Relaxed structures: Ga3NPAs

The amount of S in Ga3NPAs was varied, by putting it in place of one As atom in cells of 36 and 24 atoms. In each cell the atoms and the lattice relaxed.

S substituting for As in Ga3NPAs (Cm), 16.7% S, relaxed in PBEsol (VASP):
36
Lattice="-3.8986 -5.5283 -4.6787 -3.8986 5.5283 -4.6787 4.3864 0 -9.3006" pbc="T T T"
Ga -2.552 -1.839 -15.536
Ga -2.552 1.839 -15.536
P -3.358 0 -14.359
As -0.1 -3.682 -12.819
As -0.089 0 -12.814
As -0.1 3.682 -12.819
Ga -2.439 0 -12.193
N -2.821 -1.806 -11.261
N -2.821 1.806 -11.261
Ga -4.732 -1.839 -10.881
Ga 1.364 0 -10.85
Ga -4.732 1.839 -10.881
P 0.559 -1.834 -9.664
P -5.533 0 -9.716
P 0.559 1.834 -9.664
Ga -1.793 -1.849 -9.615
Ga -1.793 1.849 -9.615
As -2.298 -3.675 -8.16
S -2.299 0 -8.185
As -2.298 3.675 -8.16
Ga 1.456 -1.851 -7.491
Ga -4.684 0 -7.533
Ga 1.456 1.851 -7.491
N -5.016 -1.831 -6.655
N -5.016 1.831 -6.655
N 1.037 0 -6.622
Ga -0.847 0 -6.167
P -1.661 -1.851 -5.05
Ga -4.021 -1.84 -4.97
Ga 2.075 0 -4.952
Ga -4.021 1.84 -4.97
P -1.661 1.851 -5.05
Ga -0.754 -1.832 -2.861
Ga -0.754 1.832 -2.861
N -1.115 0 -1.96
Ga -0.11 0 -0.282

S substituting for As in Ga3NPAs (Cm), 25% S, relaxed in PBEsol (VASP):
24
Lattice="-2.1927 3.6937 4.6473 2.1927 3.6937 -4.6473 -9.9696 -3.6937 -4.6956" pbc="T T T"
N -4.987 1.866 -6.612
Ga -6.916 1.841 -6.221
P -7.733 0 -5.059
Ga -3.984 1.83 -4.958
P -1.642 1.868 -5.03
As -4.493 0 -3.489
S -4.483 3.694 -3.539
Ga -6.855 0 -2.875
Ga -0.733 1.836 -2.841
Ga -6.861 3.694 -2.843
N -7.18 1.828 -1.965
N -1.175 3.694 -1.988
Ga -3 0 -1.557
Ga -9.109 1.852 -1.574
Ga -3.057 3.694 -1.527
P -9.874 0 -0.398
P -3.834 1.826 -0.383
Ga -6.176 1.864 -0.31
Ga -0.133 3.694 -0.312
As -0.582 1.852 1.152
As -0.582 5.536 1.152
Ga -2.925 1.858 1.807
N -3.294 3.694 2.69
Ga -2.282 3.694 4.37
